In4AlAs3PSb (P1)

This crystal was built from In4AlP4Sb (I-4; itself made from InP by substitution) by replacing 75% of the P by As in an ordered pattern.

How was it computed?
Structure relaxed by PBEsol in the program Quantum ESPRESSO. Relaxed separately: the machine-learned potential PET-OMAD-S.

Computing times, on virtual CPUs of a shared server
Method | k-points | One run
PBEsol (Quantum ESPRESSO) | 5×5×5 | 2.7 min on 16 CPUs
PET-OMAD-S | n/a | under 1 s on 1 CPU
One run is the wall time to compute the 10-atom cell from scratch, at fixed geometry with those k-points, plus any analysis of its bands, orbitals and charges, which differs between methods.

The formation energy's elemental references include orthorhombic P.

Where are the atoms?
The crystal is triclinic (P1). Its primitive cell in extended XYZ format, in Å:
10
Lattice="-4.761 4.7584 3.013 4.7626 -4.7648 3.0258 4.7749 4.7787 -3.0232" pbc="T T T"
Al 4.801 4.726 2.97
As 1.796 0.89 1.415
As -0.921 1.777 4.618
As 3.001 3.869 -1.602
P 5.677 2.986 1.592
In 1.004 2.747 3.113
In 2.714 -1.016 2.979
In 2.004 5.819 -0.141
In 3.803 2.047 0.134
Sb 0.012 4.784 1.505

Al has 3 As at 2.48 and 1 P at 2.39 Å.

What does the calculation predict?
Band gap (eV): PBEsol gives 0.17
Formation energy (eV/atom): PBEsol gives −0.211, PET-OMAD-S gives −0.210
Volume per atom (Å³): PBEsol gives 27.46, PET-OMAD-S gives 27.51
Bulk modulus (GPa): PET-OMAD-S gives 55

The PBEsol gap is so narrow that the bands may be crossed or inverted. The tight-binding model GFN1-xTB has no result, as it failed a test of convergence.

What is known of its stability?
At 0 K, PET-OMAD-S finds no imaginary vibration in a supercell of 80 atoms.